Relaxed structures: Al2SiO5

A uniaxial stress strained Al2SiO5 along [001]. Positive strain is tensile. The atoms and the rest of the lattice relaxed, so that the only stress is the imposed one.

Al2SiO5 (P-1), +1% uniaxial strain along [001], relaxed in PBE (VASP):
{"group": "P-1", "cell": {"a": 5.621, "b": 7.196, "c": 8.014, "alpha": 73.78, "beta": 89.85, "gamma": 78.89}, "sites": [["Al", "2i", 0.0497, 0.2964, 0.3013], ["Al", "2i", 0.1651, 0.8878, 0.9176], ["Al", "2i", 0.3593, 0.1005, 0.6138], ["Al", "2i", 0.4581, 0.6753, 0.704], ["O", "2i", 0.0443, 0.2736, 0.5449], ["O", "2i", 0.0658, 0.282, 0.0658], ["O", "2i", 0.1286, 0.8892, 0.146], ["O", "2i", 0.1817, 0.8771, 0.687], ["O", "2i", 0.244, 0.5021, 0.7708], ["O", "2i", 0.2446, 0.4987, 0.2772], ["O", "2i", 0.3322, 0.1097, 0.8467], ["O", "2i", 0.3608, 0.1222, 0.3708], ["O", "2i", 0.4275, 0.719, 0.4447], ["O", "2i", 0.4666, 0.7098, 0.9465], ["Si", "2i", 0.1889, 0.7096, 0.3315], ["Si", "2i", 0.2933, 0.2957, 0.9355]]}

Al2SiO5 (P-1), +2% uniaxial strain along [001], relaxed in PBE (VASP):
{"group": "P-1", "cell": {"a": 5.607, "b": 7.188, "c": 8.094, "alpha": 73.56, "beta": 89.81, "gamma": 78.91}, "sites": [["Al", "2i", 0.0497, 0.2958, 0.3014], ["Al", "2i", 0.1651, 0.8876, 0.9179], ["Al", "2i", 0.3589, 0.1011, 0.6138], ["Al", "2i", 0.4582, 0.6754, 0.7041], ["O", "2i", 0.0439, 0.2732, 0.5448], ["O", "2i", 0.0662, 0.2817, 0.0662], ["O", "2i", 0.1288, 0.8885, 0.1457], ["O", "2i", 0.1818, 0.8773, 0.6879], ["O", "2i", 0.2439, 0.5022, 0.7717], ["O", "2i", 0.2445, 0.4987, 0.2779], ["O", "2i", 0.3321, 0.1103, 0.8464], ["O", "2i", 0.3607, 0.1222, 0.3716], ["O", "2i", 0.4271, 0.7193, 0.4447], ["O", "2i", 0.4668, 0.7101, 0.9464], ["Si", "2i", 0.1888, 0.7101, 0.3314], ["Si", "2i", 0.2933, 0.2952, 0.9359]]}

Al2SiO5 (P-1), +3% uniaxial strain along [001], relaxed in PBE (VASP):
{"group": "P-1", "cell": {"a": 5.594, "b": 7.181, "c": 8.173, "alpha": 73.36, "beta": 89.78, "gamma": 78.93}, "sites": [["Al", "2i", 0.0497, 0.2952, 0.3015], ["Al", "2i", 0.165, 0.8875, 0.9181], ["Al", "2i", 0.3585, 0.1017, 0.6139], ["Al", "2i", 0.4583, 0.6755, 0.7042], ["O", "2i", 0.0435, 0.2729, 0.5448], ["O", "2i", 0.0665, 0.2814, 0.0664], ["O", "2i", 0.129, 0.8879, 0.1453], ["O", "2i", 0.1819, 0.8775, 0.6888], ["O", "2i", 0.2438, 0.5023, 0.7725], ["O", "2i", 0.2445, 0.4986, 0.2787], ["O", "2i", 0.3319, 0.1109, 0.8461], ["O", "2i", 0.3606, 0.1223, 0.3722], ["O", "2i", 0.4268, 0.7197, 0.4445], ["O", "2i", 0.4669, 0.7103, 0.9464], ["Si", "2i", 0.1886, 0.7106, 0.3313], ["Si", "2i", 0.2934, 0.2948, 0.9362]]}

Al2SiO5 (P-1), +3% uniaxial strain along [001], other dimensions held, relaxed in PBE (VASP):
{"group": "P-1", "cell": {"a": 5.636, "b": 7.221, "c": 8.173, "alpha": 73.53, "beta": 89.9, "gamma": 78.89}, "sites": [["Al", "2i", 0.0497, 0.2956, 0.3014], ["Al", "2i", 0.1654, 0.8875, 0.9181], ["Al", "2i", 0.3586, 0.1017, 0.6139], ["Al", "2i", 0.4583, 0.6754, 0.7043], ["O", "2i", 0.0428, 0.2718, 0.5451], ["O", "2i", 0.0676, 0.2803, 0.0667], ["O", "2i", 0.1284, 0.8872, 0.1454], ["O", "2i", 0.1828, 0.8764, 0.6896], ["O", "2i", 0.244, 0.5025, 0.7736], ["O", "2i", 0.2447, 0.4984, 0.2799], ["O", "2i", 0.3303, 0.1114, 0.8458], ["O", "2i", 0.361, 0.1234, 0.3725], ["O", "2i", 0.4257, 0.721, 0.4435], ["O", "2i", 0.4677, 0.7115, 0.9466], ["Si", "2i", 0.1884, 0.7108, 0.3312], ["Si", "2i", 0.2928, 0.2948, 0.9362]]}
